Crystal record: Pb3NbPO8 (R3m)

This crystal was derived from Pb3VPO8 (R3m) by replacing V by Nb.

How was it computed?
We optimised the atoms and lattice with plane-wave rev-vdW-DF2 in VASP, keeping the symmetry. We then ran r2SCAN (VASP) on the result.

Computing times, on virtual CPUs of a shared server
Method | k-points | One run
rev-vdW-DF2 (VASP) | 5×5×5 | 2.9 min on 8 CPUs
r2SCAN (VASP) | 5×5×5 | 3.6 min on 4 CPUs
One run is the wall time to compute the 13-atom cell from scratch, at fixed geometry with those k-points, plus any analysis of its bands, orbitals and charges, which differs between methods.

A machine-learned potential finds that this structure, once disturbed, distorts and gains at least 41 meV per atom. In a related crystal, the harmonic-mean hole mass still moved on a denser k-mesh. Spin-orbit coupling is left out of the properties listed below, though the crystal holds Pb. The formation energy's elemental references include orthorhombic P. In rev-vdW-DF2, the conduction edge lies off the points of symmetry and was only roughly located, which at times puts the electron mass 10% or more off. In rev-vdW-DF2, the valence edge lies off the points of symmetry and was only roughly located, which at times puts the hole mass 10% or more off.

Where are the atoms?
Trigonal, R3m (No. 160, hexagonal axes), with a = 5.754 Å, c = 20.354 Å
O 3a (0, 0, 0.6750), 3a (0, 0, 0.3161), 9b (0.0368, 0.5184, 0.2390), 9b (0.1581, 0.3163, 0.1023)
P 3a (0, 0, 0.5981)
Nb 3a (0, 0, 0.4053)
Pb 3a (0, 0, 0.7906), 3a (0, 0, 0.1995), 3a (0, 0, 0.9914)

Nb has 4 O at 1.82 to 1.85 Å; P has 4 O at 1.57 Å.

What does the calculation predict?
Band gap (eV): rev-vdW-DF2 gives 2.84, r2SCAN gives 3.26
Formation energy (eV/atom): rev-vdW-DF2 gives −2.036
Volume per atom (Å³): rev-vdW-DF2 gives 14.97
Harmonic-mean electron mass (m_e): rev-vdW-DF2 gives 0.669
Harmonic-mean hole mass (m_e): rev-vdW-DF2 gives 3.07

In rev-vdW-DF2 the gap is indirect; the valence edge is mainly O p and Pb s; the conduction edge is mainly Pb p.